Relaxed structures: MgCd4O5

Hydrostatic pressure was applied to MgCd4O5. The atoms and the lattice relaxed at each pressure.

MgCd4O5 (Cm), at 2.5 GPa, relaxed in PBEsol:
{"group": "Cm", "cell": {"a": 11.536, "b": 3.45, "c": 8.544, "beta": 119.34}, "sites": [["Cd", "2a", 0.0068, 0, 0.0159], ["Cd", "2a", 0.1945, 0, 0.787], ["Cd", "2a", 0.309, 0.5, 0.209], ["Cd", "2a", 0.3945, 0, 0.5963], ["Mg", "2a", 0.0977, 0.5, 0.3977], ["O", "2a", 0.0171, 0, 0.2772], ["O", "2a", 0.0915, 0.5, 0.6229], ["O", "2a", 0.2052, 0, 0.0463], ["O", "2a", 0.281, 0.5, 0.4427], ["O", "2a", 0.4026, 0, 0.855]]}

MgCd4O5 (Cm), at 5 GPa, relaxed in PBEsol:
{"group": "Cm", "cell": {"a": 11.462, "b": 3.421, "c": 8.496, "beta": 119.32}, "sites": [["Cd", "2a", 0.0074, 0, 0.0168], ["Cd", "2a", 0.1944, 0, 0.7865], ["Cd", "2a", 0.3093, 0.5, 0.2095], ["Cd", "2a", 0.3945, 0, 0.5968], ["Mg", "2a", 0.0975, 0.5, 0.3974], ["O", "2a", 0.0174, 0, 0.2776], ["O", "2a", 0.091, 0.5, 0.6219], ["O", "2a", 0.2054, 0, 0.0458], ["O", "2a", 0.2805, 0.5, 0.4423], ["O", "2a", 0.4027, 0, 0.8553]]}

MgCd4O5 (Cm), at 10 GPa, relaxed in PBEsol:
{"group": "Cm", "cell": {"a": 11.334, "b": 3.362, "c": 8.423, "beta": 119.26}, "sites": [["Cd", "2a", 0.0088, 0, 0.0189], ["Cd", "2a", 0.1943, 0, 0.7858], ["Cd", "2a", 0.31, 0.5, 0.2109], ["Cd", "2a", 0.3945, 0, 0.5981], ["Mg", "2a", 0.097, 0.5, 0.397], ["O", "2a", 0.0175, 0, 0.2778], ["O", "2a", 0.0898, 0.5, 0.6198], ["O", "2a", 0.2057, 0, 0.0444], ["O", "2a", 0.2795, 0.5, 0.4415], ["O", "2a", 0.4029, 0, 0.8558]]}
